Relaxed structures from a DFT study of interstitial H in MgO (Fm-3m)

They can include metastable forms, forms that only their symmetry keeps from distorting, and reference structures, such as a clean host or a free molecule. Many lattices were held, and may come from another functional.

A supercell with the defect (1 H, 32 Mg and 32 O atoms, charge -1), relaxed in r2SCAN:
65
Lattice="0 8.3859 0 -8.3859 0 0 0 0 8.3859" pbc="T T T"
Mg -4.173 0.017 0.018
O -2.094 -0.001 0.001
Mg -6.271 2.115 0.018
O -4.166 2.123 0.005
O 0.001 2.094 0.001
O -6.289 4.194 0.001
O -2.122 4.166 0.005
Mg -0.017 4.173 0.019
O -4.194 6.289 0.001
Mg -2.115 6.271 0.019
O -6.139 0.149 0.15
O -0.149 6.139 0.151
Mg -6.271 0.017 2.117
O -4.166 0.004 2.124
O 0.001 0 2.095
Mg -8.381 2.095 2.096
O -6.284 2.123 2.124
Mg -4.191 2.097 2.098
O -2.096 2.096 2.097
Mg -6.293 4.194 2.096
O -4.192 4.192 2.097
Mg -2.097 4.192 2.098
O -0.004 4.166 2.124
O -6.289 6.289 2.095
Mg -4.193 6.293 2.096
O -2.122 6.284 2.124
Mg -0.017 6.271 2.117
Mg -2.095 8.381 2.096
O -6.289 0 4.196
O -2.123 0.004 4.167
Mg -0.017 0.017 4.174
Mg -6.293 2.095 4.195
O -4.192 2.096 4.193
Mg -2.097 2.097 4.193
O -0.004 2.123 4.167
Mg -8.381 4.194 4.195
O -6.284 4.166 4.167
Mg -4.191 4.192 4.193
O -2.096 4.192 4.193
Mg -6.271 6.271 4.174
O -4.166 6.284 4.167
Mg -2.095 6.293 4.195
O 0.001 6.289 4.196
Mg -4.193 8.381 4.195
O -0.149 0.149 6.14
O -6.139 6.139 6.14
O -4.194 0 6.29
Mg -2.116 0.017 6.272
O -6.289 2.094 6.29
Mg -4.194 2.095 6.294
O -2.123 2.123 6.285
Mg -0.017 2.115 6.272
Mg -6.271 4.173 6.272
O -4.166 4.166 6.286
Mg -2.095 4.194 6.294
O 0.001 4.195 6.29
Mg -8.353 6.321 6.322
Mg -4.173 6.271 6.272
O -2.094 6.289 6.29
Mg -6.32 8.353 6.322
H -7.337 7.337 7.338
Mg -2.095 2.095 8.382
Mg -4.193 4.193 8.382
Mg -6.32 6.321 8.354
Mg -8.353 8.353 8.354

A supercell with the defect (1 H, 108 Mg and 108 O atoms, charge -1), relaxed in r2SCAN:
217
Lattice="0 12.5789 0 -12.5789 0 0 0 0 12.5789" pbc="T T T"
Mg -8.364 0.018 0.018
O -6.281 0.003 0.004
Mg -4.19 0.001 0.001
O -2.103 0 0
Mg -10.464 2.118 0.018
O -8.346 2.136 0.005
Mg -6.284 2.105 0.003
O -4.195 2.1 0.003
O 0 2.103 0
O -10.479 4.201 0.004
Mg -8.377 4.198 0.003
O -6.281 4.201 0.002
Mg -4.193 4.193 0
O -2.1 4.195 0.003
Mg -0.001 4.19 0.001
Mg -10.481 6.292 0.001
O -8.382 6.287 0.003
Mg -6.289 6.289 0
O -4.201 6.281 0.002
Mg -2.105 6.284 0.002
O -0.003 6.281 0.004
O -2.136 8.346 0.005
O -10.482 8.379 0
O -6.287 8.382 0.003
Mg -4.198 8.377 0.002
Mg -0.018 8.364 0.019
O -8.379 10.482 0
Mg -6.292 10.481 0.001
O -4.201 10.479 0.004
Mg -2.117 10.464 0.019
O -10.328 0.154 0.155
O -0.154 10.328 0.155
Mg -10.464 0.018 2.118
O -8.346 0.005 2.137
Mg -6.284 0.003 2.105
O -4.195 0.003 2.1
O 0 0 2.103
Mg -12.572 2.09 2.09
O -10.477 2.136 2.137
Mg -8.382 2.1 2.1
O -6.281 2.103 2.104
Mg -4.19 2.096 2.096
O -2.097 2.097 2.098
Mg -10.48 4.198 2.106
O -8.379 4.201 2.104
Mg -6.288 4.195 2.098
O -4.193 4.193 2.1
Mg -2.096 4.19 2.096
O -0.003 4.195 2.1
O -10.48 6.287 2.1
Mg -8.386 6.292 2.097
O -6.289 6.289 2.1
Mg -4.194 6.288 2.098
O -2.103 6.281 2.104
Mg -0.002 6.284 2.105
O -0.005 8.346 2.137
Mg -10.489 8.392 2.09
O -8.385 8.385 2.098
Mg -6.292 8.386 2.096
O -4.201 8.379 2.104
Mg -2.1 8.382 2.1
O -10.482 10.482 2.103
Mg -8.392 10.489 2.09
O -6.287 10.48 2.1
Mg -4.198 10.48 2.105
O -2.136 10.477 2.137
Mg -0.018 10.464 2.118
Mg -2.09 12.572 2.09
O -10.479 0.003 4.201
Mg -8.377 0.003 4.199
O -6.281 0.002 4.201
Mg -4.193 0 4.193
O -2.1 0.002 4.196
Mg -0.001 0.001 4.191
Mg -10.48 2.105 4.199
O -8.379 2.103 4.202
Mg -6.288 2.098 4.195
O -4.193 2.099 4.193
Mg -2.096 2.096 4.19
O -0.003 2.1 4.196
O -10.48 4.201 4.201
Mg -8.384 4.194 4.195
O -6.287 4.195 4.195
Mg -4.193 4.193 4.193
O -2.099 4.193 4.193
Mg 0 4.193 4.193
Mg -10.482 6.289 4.193
O -8.383 6.289 4.193
Mg -6.289 6.289 4.193
O -4.195 6.287 4.195
Mg -2.098 6.288 4.195
O -0.002 6.281 4.201
O -10.48 8.382 4.196
Mg -8.386 8.386 4.19
O -6.289 8.383 4.193
Mg -4.194 8.384 4.195
O -2.103 8.379 4.202
Mg -0.002 8.377 4.199
Mg -10.481 10.481 4.191
O -8.382 10.48 4.196
Mg -6.289 10.482 4.193
O -4.201 10.48 4.201
Mg -2.105 10.48 4.199
O -0.003 10.479 4.201
Mg -10.481 0.001 6.292
O -8.382 0.003 6.287
Mg -6.289 0 6.29
O -4.201 0.002 6.281
Mg -2.105 0.002 6.284
O -0.003 0.003 6.281
O -10.48 2.1 6.287
Mg -8.386 2.096 6.293
O -6.289 2.099 6.289
Mg -4.194 2.098 6.288
O -2.103 2.103 6.281
Mg -0.002 2.105 6.284
Mg -10.482 4.193 6.29
O -8.383 4.193 6.289
Mg -6.289 4.193 6.29
O -4.195 4.195 6.287
Mg -2.098 4.194 6.288
O -0.002 4.201 6.281
O -10.48 6.281 6.281
Mg -8.384 6.288 6.288
O -6.287 6.287 6.287
Mg -4.193 6.289 6.29
O -2.099 6.289 6.289
Mg 0 6.289 6.289
Mg -10.48 8.377 6.284
O -8.379 8.379 6.281
Mg -6.288 8.384 6.288
O -4.193 8.383 6.289
Mg -2.096 8.386 6.293
O -0.003 8.382 6.287
O -10.479 10.479 6.281
Mg -8.377 10.48 6.284
O -6.281 10.48 6.281
Mg -4.193 10.482 6.289
O -2.1 10.48 6.287
Mg -0.001 10.481 6.292
O -2.136 0.005 8.346
O -0.005 2.136 8.346
O -10.478 8.346 8.346
O -8.346 10.477 8.346
O -10.482 0 8.379
O -6.287 0.002 8.383
Mg -4.198 0.002 8.377
Mg -0.018 0.018 8.364
Mg -10.489 2.09 8.393
O -8.385 2.097 8.385
Mg -6.292 2.096 8.386
O -4.201 2.103 8.379
Mg -2.1 2.1 8.383
O -10.48 4.195 8.383
Mg -8.386 4.19 8.386
O -6.289 4.193 8.383
Mg -4.194 4.194 8.384
O -2.103 4.201 8.379
Mg -0.002 4.198 8.377
Mg -10.48 6.284 8.377
O -8.379 6.281 8.379
Mg -6.288 6.288 8.384
O -4.193 6.289 8.383
Mg -2.096 6.292 8.386
O -0.003 6.287 8.383
Mg -12.572 8.392 8.393
Mg -8.382 8.382 8.382
O -6.281 8.379 8.379
Mg -4.19 8.386 8.386
O -2.097 8.385 8.385
Mg -10.464 10.464 8.365
Mg -6.284 10.48 8.377
O -4.195 10.479 8.383
Mg -2.09 10.489 8.393
O 0 10.482 8.379
Mg -8.392 12.572 8.393
O -0.154 0.154 10.328
O -10.328 10.328 10.328
O -8.379 0 10.483
Mg -6.292 0.001 10.482
O -4.201 0.003 10.479
Mg -2.118 0.018 10.464
O -10.482 2.103 10.483
Mg -8.392 2.09 10.49
O -6.287 2.1 10.48
Mg -4.198 2.105 10.48
O -2.136 2.136 10.478
Mg -0.018 2.118 10.464
Mg -10.481 4.19 10.482
O -8.382 4.195 10.48
Mg -6.289 4.193 10.482
O -4.201 4.201 10.48
Mg -2.105 4.198 10.48
O -0.003 4.201 10.479
O -10.479 6.281 10.479
Mg -8.377 6.284 10.48
O -6.281 6.281 10.48
Mg -4.193 6.289 10.482
O -2.1 6.287 10.48
Mg -0.001 6.292 10.482
O -8.346 8.346 10.478
Mg -10.464 8.364 10.464
Mg -6.284 8.377 10.48
O -4.195 8.382 10.48
Mg -2.09 8.392 10.49
O 0 8.379 10.483
Mg -12.547 10.514 10.515
Mg -8.364 10.464 10.465
O -6.281 10.479 10.479
Mg -4.19 10.481 10.482
O -2.103 10.482 10.483
Mg -10.514 12.547 10.515
H -11.53 11.53 11.531
Mg -10.514 10.514 12.547
Mg -12.547 12.547 12.547
Mg -2.09 2.09 12.572
Mg -8.392 8.392 12.572

A supercell with the defect (1 H, 32 Mg and 32 O atoms, charge -1), relaxed in HSE06 with r2SCAN's correction to the forces for the k-mesh:
65
Lattice="0 8.3936 0 -8.3936 0 0 0 0 8.3936" pbc="T T T"
Mg -4.178 0.018 0.019
O -2.096 0 0.001
Mg -6.277 2.117 0.019
O -4.17 2.125 0.005
O 0 2.096 0.001
O -6.295 4.199 0.001
O -2.125 4.17 0.005
Mg -0.018 4.178 0.019
O -4.199 6.295 0.001
Mg -2.117 6.277 0.019
O -6.147 0.149 0.15
O -0.149 6.147 0.15
Mg -6.277 0.017 2.118
O -4.17 0.004 2.126
O 0 0 2.097
Mg -8.389 2.096 2.098
O -6.29 2.125 2.126
Mg -4.196 2.099 2.1
O -2.098 2.098 2.099
Mg -6.299 4.197 2.098
O -4.196 4.196 2.099
Mg -2.099 4.196 2.1
O -0.004 4.17 2.126
O -6.295 6.295 2.097
Mg -4.197 6.299 2.098
O -2.125 6.29 2.126
Mg -0.017 6.277 2.118
Mg -2.096 8.389 2.098
O -6.295 0 4.2
O -2.125 0.004 4.171
Mg -0.018 0.018 4.18
Mg -6.299 2.097 4.199
O -4.196 2.098 4.197
Mg -2.099 2.099 4.197
O -0.004 2.125 4.171
Mg -8.389 4.197 4.198
O -6.29 4.169 4.17
Mg -4.195 4.195 4.197
O -2.098 4.196 4.197
Mg -6.276 6.277 4.178
O -4.169 6.29 4.17
Mg -2.097 6.299 4.199
O 0 6.295 4.2
Mg -4.197 8.389 4.198
O -0.149 0.149 6.148
O -6.142 6.143 6.144
O -4.199 0 6.296
Mg -2.117 0.018 6.279
O -6.295 2.096 6.296
Mg -4.197 2.097 6.3
O -2.125 2.125 6.291
Mg -0.017 2.117 6.279
Mg -6.276 4.177 6.278
O -4.169 4.169 6.291
Mg -2.097 4.197 6.3
O 0 4.199 6.296
Mg -8.362 6.324 6.325
Mg -4.177 6.276 6.278
O -2.096 6.295 6.296
Mg -6.324 8.362 6.325
H -7.339 7.338 7.34
Mg -2.096 2.097 8.39
Mg -4.197 4.197 8.39
Mg -6.324 6.324 8.363
Mg -8.36 8.36 8.361

A supercell with the defect (1 H, 32 Mg and 32 O atoms, charge -1), relaxed in PBEsol with r2SCAN's correction to the forces for the k-mesh:
65
Lattice="0 8.4158 0 -8.4158 0 0 0 0 8.4158" pbc="T T T"
Mg -4.188 0.017 0.018
O -2.101 0 0.001
Mg -6.294 2.122 0.018
O -4.18 2.13 0.005
O 0.001 2.101 0.001
O -6.311 4.209 0.001
O -2.13 4.181 0.005
Mg -0.017 4.189 0.018
O -4.209 6.311 0.001
Mg -2.122 6.294 0.018
O -0.148 6.163 0.149
O -6.162 0.148 0.15
Mg -6.294 0.017 2.124
O -4.181 0.004 2.131
O 0 0 2.102
Mg -8.411 2.102 2.104
O -6.307 2.13 2.131
Mg -4.207 2.104 2.105
O -2.103 2.103 2.104
Mg -6.315 4.208 2.103
O -4.207 4.207 2.104
Mg -2.104 4.207 2.105
O -0.003 4.181 2.131
O -6.311 6.311 2.103
Mg -4.208 6.315 2.104
O -2.13 6.307 2.131
Mg -0.017 6.294 2.123
Mg -2.102 8.411 2.103
O -6.311 -0.001 4.211
O -2.13 0.004 4.182
Mg -0.017 0.017 4.19
Mg -6.315 2.102 4.209
O -4.207 2.103 4.208
Mg -2.104 2.104 4.208
O -0.003 2.13 4.182
Mg -8.411 4.208 4.209
O -6.307 4.18 4.182
Mg -4.207 4.207 4.208
O -2.103 4.207 4.208
Mg -6.294 6.293 4.19
O -4.18 6.307 4.182
Mg -2.102 6.315 4.209
O 0.001 6.311 4.211
Mg -4.208 8.411 4.209
O -0.149 0.148 6.164
O -6.162 6.162 6.164
O -4.21 -0.001 6.312
Mg -2.123 0.017 6.295
O -6.311 2.101 6.312
Mg -4.208 2.102 6.317
O -2.13 2.13 6.308
Mg -0.017 2.122 6.295
Mg -6.294 4.188 6.295
O -4.18 4.18 6.308
Mg -2.102 4.208 6.317
O 0 4.209 6.312
Mg -8.386 6.34 6.341
Mg -4.188 6.293 6.295
O -2.101 6.311 6.312
Mg -6.339 8.387 6.341
H -7.362 7.364 7.363
Mg -2.102 2.102 8.412
Mg -4.208 4.208 8.412
Mg -6.34 6.341 8.387
Mg -8.386 8.386 8.387
